Crystal record: Ti2RuFe2IrZnGa (I212121)

Ti2RuFe2IrZnGa was modelled from Ti2RuFe2IrGa2 (P-4m2) by replacing 50% of the Ga by Zn in an ordered pattern.

How was it computed?
VASP relaxed the cell in PBEsol, with PBE PAW potentials (Ti_sv, Fe, Zn, Ga_d, Ru_pv, Ir), a 450 eV cutoff, Gaussian smearing of 0.1 eV. A copy was also relaxed with the machine-learned potential MACE-MPA-0.

Computing times, on virtual CPUs of a shared Intel Xeon server
Method | k-points | One run
PBEsol (VASP) | 6×6×6 | not given
OFR2 (VASP) | 6×6×6 | not given
r2SCAN (VASP) | 6×6×6 | not given
MACE-MPA-0 | n/a | under 1 s on 1 CPU
PBEsol+DMFT (w2dynamics) | 6×6×6 | 15 min on 16 CPUs
One run is the wall time to compute the 16-atom cell from scratch, at fixed geometry with those k-points, plus any analysis of its bands, orbitals and charges, which differs between methods. DMFT's k-points and times are for primitive cells, which can have fewer atoms, and one run covers its bands and all the iterations of its loop.

The spins were started parallel, and another order may lie lower.

Where are the atoms?
The crystal is orthorhombic (I212121). Its primitive cell in fractional coordinates:
a, b, c = 5.924, 5.924, 7.252 Å; α, β, γ = 114.11°, 114.11°, 90°
Ti 0.3736 0.8736 0.2471
Ti 0.8711 0.3711 0.2422
Ti 0.1264 0.1264 0.7529
Ti 0.6289 0.6289 0.7578
Fe 0.0007 0 0
Fe 0.4993 0.5 0
Fe 0.25 0.7494 0.5
Fe 0.75 0.2506 0.5
Zn 0.6261 0.1261 0.7521
Zn 0.8739 0.8739 0.2479
Ga 0.1266 0.6266 0.7533
Ga 0.3734 0.3734 0.2467
Ru 0.0023 0.5 0
Ru 0.4977 0 0
Ir 0.25 0.2521 0.5
Ir 0.75 0.7479 0.5

What does the calculation predict?
Property | Method and value
Formation energy (eV/atom) | PBEsol gives −0.452, MACE-MPA-0 gives −0.430
Spin moment per atom (μB) | PBEsol gives 0.20
Volume per atom (Å³) | PBEsol gives 12.98, MACE-MPA-0 gives 13.58
Bulk modulus (GPa) | MACE-MPA-0 gives 185

It has no band gap in PBEsol, and the states at the Fermi level are mainly Fe d. Dynamical mean-field theory (PBEsol+DMFT in w2dynamics; U = 6.6 eV and J = 0.82 eV on Fe d; U = 4.7 eV and J = 0.62 eV on Ru d; U = 3.7 eV and J = 0.57 eV on Ti d) describes the paramagnet at 600 K. Such results depend on U and J. The paramagnet is a Fermi liquid. It has a mass enhancement of 1.6 and unscreened d moments of up to 0.9 μB.

What is known of its stability?
At 0 K, MACE-MPA-0 finds no imaginary vibration in a supercell of 64 atoms. Its PBEsol energy of mixing from Ti2RuFe2IrGa2 and Ti2RuFe2IrZn2 in the P-4m2 structure is +6 meV/atom.